Crystal record: La4B2O3N2 (Cm)

This crystal was built from La4B2N5 (C2/m) by replacing 60% of the N by O in an ordered pattern.

VASP relaxed the cell in PBEsol, with PBE PAW potentials (B, N, O, La), a 520 eV cutoff, Gaussian smearing of 0.1 eV. A copy was also relaxed with the machine-learned potential SevenNet-l3i5.

Computing times, on virtual CPUs of a shared Intel Xeon server
Method | k-points | One run
PBEsol (VASP) | 8×8×8 | 3.3 min on 8 CPUs
TPSS (VASP) | 8×8×8 | 6.5 min on 6 CPUs
SevenNet-l3i5 | n/a | 1 s on 1 CPU
One run is the wall time to compute the 11-atom cell from scratch, at fixed geometry with those k-points, plus any analysis of its bands, orbitals and charges, which differs between methods.

The density of states is a broadened average over interpolated bands, and can be 20% or more from the value at the Fermi level itself.

Method | Formation energy (eV/atom) | Volume per atom (Å³) | Bulk modulus (GPa) | Density of states within 0.4 eV of E_F (states/eV per atom)
PBEsol | −2.147 | 14.20 | n/a | 0.32
SevenNet-l3i5 | −2.116 | 14.57 | 126 | n/a

It has no band gap in PBEsol.

At 0 K, SevenNet-l3i5 finds no imaginary vibration in a supercell of 44 atoms. Its PBEsol energy of mixing from La4B2N5 and La4B2O5 in the C2/m structure is −80 meV/atom.

data_La4B2O3N2
_symmetry_space_group_name_H-M 'Cm'
_symmetry_Int_Tables_number 8
_cell_length_a 12.285
_cell_length_b 3.655
_cell_length_c 9.07
_cell_angle_alpha 90
_cell_angle_beta 129.93
_cell_angle_gamma 90
loop_
_atom_site_label
_atom_site_fract_x
_atom_site_fract_y
_atom_site_fract_z
B1 0.9136 0 0.8963
B2 0.086 0 0.1074
O1 0.8804 0 0.7051
N1 0.1246 0 0.2988
N2 0.7905 0 0.889
O2 0.2078 0 0.1077
O3 0.4959 0 0.5004
La1 0.8103 0 0.3852
La2 0.1859 0 0.6129
La3 0.5742 0 0.8449
La4 0.431 0 0.1521